Rb2CuAuC4 (Pmmm)

Rb2CuAuC4 was modelled from RbCuC2 (P42/mmc) by replacing 50% of the Cu by Au in an ordered pattern.

Method
We optimised the atoms and lattice with plane-wave HSE06 in our DFT code, keeping the symmetry. For comparison we relaxed it with r2SCAN (our DFT code), the machine-learned potential PET-OMat-S and MS2 (GPAW).

Computing times, on virtual CPUs of a shared AMD EPYC server
Method | k-points | One run
HSE06 (our DFT code) | 5×5×3 | 52 s on 2 CPUs
r2SCAN (our DFT code) | 5×5×3 | 35 s on 1 CPU
MS2 (GPAW) | 5×5×3 | not given
MS1 (VASP) | 5×5×3 | not given
PET-OMat-S | n/a | under 1 s on 1 CPU
One run is the wall time to compute the 8-atom cell from scratch, at fixed geometry with those k-points, plus any analysis of its bands, orbitals and charges, which differs between methods.

The formation energy's elemental references include diamond-cubic C.

Structure
data_Rb2CuAuC4
_symmetry_space_group_name_H-M 'Pmmm'
_symmetry_Int_Tables_number 47
_cell_length_a 4.937
_cell_length_b 5.176
_cell_length_c 8.438
_cell_angle_alpha 90
_cell_angle_beta 90
_cell_angle_gamma 90
loop_
_atom_site_label
_atom_site_fract_x
_atom_site_fract_y
_atom_site_fract_z
C1 0.1257 0.5 0.5
C2 0.5 0.1192 0
Au1 0.5 0.5 0
Cu1 0.5 0.5 0.5
Rb1 0 0 0.2536

Rb has 8 C at 3.32 to 3.38 Å.

Stability
At 0 K, HSE06 finds no imaginary vibration at the zone centre, though PBEsol in our DFT code finds a vibration that is very soft or unstable. In HSE06 it is unstable against its elements.

Properties
Property | HSE06 | r2SCAN | PET-OMat-S | MS2
Band gap (eV) | 3.07 | 1.92 | n/a | 1.90
Formation energy (eV/atom) | 0.198 | 0.127 | 0.153 | 0.347
Volume per atom (Å³) | 26.95 | 25.78 | 26.85 | 26.19
Bulk modulus (GPa) | n/a | n/a | 30 | n/a
Harmonic-mean electron mass (m_e) | n/a | 0.368 | n/a | n/a
Shear modulus (GPa) | n/a | n/a | 13 | n/a

In HSE06 the gap is direct.